Crystal record: Zn2AlPN4 (I-4)

This crystal was built from Zn2GaPN4 (I-4) by replacing Ga by Al.

How was it computed?
PBEsol: plane-wave DFT (VASP), gave the structure
HSE06: hybrid DFT (VASP), relaxed for itself
MACE-MPA-0: machine-learned potential, relaxed for itself
r2SCAN: meta-GGA DFT (VASP), relaxed for itself

Computing times, on virtual CPUs of a shared Intel Xeon server
Method | k-points | One run
PBEsol (VASP) | 7×7×7 | 62 s on 1 CPU
r2SCAN (VASP) | 7×7×7 | 3.7 min on 2 CPUs
v2-sregTM (VASP) | 7×7×7 | 2.7 min on 2 CPUs
RS-DDH (VASP) | 4×4×4 | 4.3 min on 8 CPUs
HSE06 (VASP) | 4×4×4 | 4.5 min on 16 CPUs
RPA@r2SCAN (VASP) | n/a | 38 min on 16 CPUs
MACE-MPA-0 | n/a | under 1 s on 1 CPU
One run is the wall time to compute the 8-atom cell from scratch, at fixed geometry with those k-points, plus any analysis of its bands, orbitals and charges, which differs between methods. One run of RS-DDH (VASP) leaves out the run for its permittivity. Semilocal runs correct the energies, forces and stresses of HSE06 (VASP) for a coarse k-mesh, and a single run's time leaves them out. The RPA's time for a cell covers about twenty starts of its program, on the primitive cell and several k-meshes, which count as one run.

The formation energy's elemental references include orthorhombic P. The HSE06 k-mesh is coarse, which can put its gap about 0.05 eV off.

Where are the atoms?
The crystal is tetragonal (I-4). Its primitive cell in POSCAR format:
Zn2AlPN4
1.0
-2.2144 2.2144 4.2215
2.2144 -2.2144 4.2215
2.2144 2.2144 -4.2215
N P Zn Al
4 1 2 1
Direct
0.4344 0.9066 0.0734
0.0934 0.1668 0.5278
0.8332 0.3609 0.9266
0.6391 0.5656 0.4722
0.75 0.25 0.5
0 0 0
0.25 0.75 0.5
0.5 0.5 0

Al has 4 N at 1.88 Å; Zn has 4 N at 2.02 to 2.05 Å; P has 4 N at 1.66 Å.

What does the calculation predict?
Property | PBEsol | HSE06 | MACE-MPA-0 | r2SCAN
Band gap (eV) | 2.97 | 4.42 | n/a | 3.49
Formation energy (eV/atom) | −0.810 | −0.811 | −0.698 | −0.905
Volume per atom (Å³) | 10.35 | 10.38 | 10.68 | 10.36
Mean static permittivity | 9.6 | n/a | n/a | n/a
Bulk modulus (GPa) | 199 | n/a | 158 | n/a
Harmonic-mean electron mass (m_e) | 0.347 | n/a | n/a | 0.346
Harmonic-mean hole mass (m_e) | 1.14 | n/a | n/a | 1.16

In PBEsol the gap is indirect; the valence edge is mainly N p; the conduction edge is mainly N s and Zn s.

What is known of its stability?
At 0 K, PBEsol finds no imaginary vibration at the zone centre. The RPA's numerical error is about 5 meV per atom in a crystal with a clear gap and 15 in one without, or at times three times that, so it doesn't resolve smaller differences. In RPA@r2SCAN (VASP), at the PBEsol geometry and so with some strain energy, this crystal's formation energy from the elements is −0.800 eV/atom.